Computed properties of Cd2SnSe2Te (Imm2)

This crystal was built from Pb2SnSe2Te (Imm2; itself made from PbSe by substitution) by replacing Pb by Cd.

Structure relaxed by PBEsol in the program VASP. Relaxed separately: the machine-learned potential PET-MAD-S 1.6.

Computing times, on virtual CPUs of a shared server
Method | k-points | One run
PBEsol (VASP) | 8×8×8 | 3.9 min on 2 CPUs
PET-MAD-S 1.6 | n/a | under 1 s on 1 CPU
One run is the wall time to compute the 6-atom cell from scratch, at fixed geometry with those k-points, plus any analysis of its bands, orbitals and charges, which differs between methods.

A machine-learned potential finds that this structure, once disturbed, distorts and gains at least 14 meV per atom. The density of states is a broadened average over interpolated bands, and can be 20% or more from the value at the Fermi level itself.

Orthorhombic, Imm2 (No. 44), with a = 4.156 Å, b = 5.851 Å, c = 12.397 Å
Se 2b (1/2, 0, 0.4938), 2b (1/2, 0, 0.1660)
Sn 2a (0, 0, 0.6554)
Te 2b (0, 1/2, 0.3414)
Cd 2a (0, 0, 0.0123), 2a (0, 0, 0.3311)

At 0 K, PET-MAD-S 1.6 finds it unstable, with imaginary vibration at the zone centre (down to 49i cm⁻¹).

Property | PBEsol | PET-MAD-S 1.6
Formation energy (eV/atom) | −0.390 | −0.490
Volume per atom (Å³) | 25.12 | 26.03
Density of states at E_F (states/eV per atom) | 0.22 | n/a

It has no band gap in PBEsol.